Computed properties of Cd2Ti3O8 (R-3m)

This crystal was derived from Zn2Ti3O8 (R-3m) by replacing Zn by Cd.

We optimised the atoms and lattice with plane-wave r2SCAN in VASP, keeping the symmetry. We then ran the hybrid HSE06 (VASP) on the result. For comparison we relaxed it with PBEsol (VASP) and the machine-learned potential MACE-MPA-0.

Computing times, on virtual CPUs of a shared server
Method | k-points | One run
r2SCAN (VASP) | 6×6×6 | not given
r2SCAN (GPAW) | 6×6×6 | 8.7 min on 8 CPUs
PBEsol (VASP) | 6×6×6 | not given
HSE06 (VASP) | 3×3×3 | not given
MACE-MPA-0 | n/a | under 1 s on 1 CPU
One run is the wall time to compute the 13-atom cell from scratch, at fixed geometry with those k-points, plus any analysis of its bands, orbitals and charges, which differs between methods.

The HSE06 k-mesh misses a band edge, which was reached by a step of 0.09 eV along the r2SCAN bands.

data_Cd2Ti3O8
_symmetry_space_group_name_H-M 'R-3m'
_symmetry_Int_Tables_number 166
_cell_length_a 6.074
_cell_length_b 6.074
_cell_length_c 15.631
_cell_angle_alpha 90
_cell_angle_beta 90
_cell_angle_gamma 120
loop_
_atom_site_label
_atom_site_fract_x
_atom_site_fract_y
_atom_site_fract_z
O1 0.1491 0.2983 0.1043
O2 0 0 0.2367
Ti1 0 0.5 0.5
Cd1 0 0 0.3772

Ti has 6 O at 1.93 to 2.07 Å; Cd has 4 O at 2.16 to 2.20 Å.

At 0 K, MACE-MPA-0 finds it unstable, with imaginary vibration at the zone centre (down to 92i cm⁻¹).

Property | r2SCAN | HSE06 | PBEsol | MACE-MPA-0
Band gap (eV) | 2.24 | 3.33 | 1.73 | n/a
Formation energy (eV/atom) | −2.635 | n/a | −2.438 | −2.517
Volume per atom (Å³) | 12.81 | n/a | 12.64 | 13.27
Bulk modulus (GPa) | n/a | n/a | n/a | 135
Harmonic-mean electron mass (m_e) | 0.537 | n/a | 0.473 | n/a
Harmonic-mean hole mass (m_e) | 1.97 | n/a | 1.90 | n/a

In r2SCAN the gap is indirect; the valence edge is mainly O p; the conduction edge is mainly Ti d and Cd s.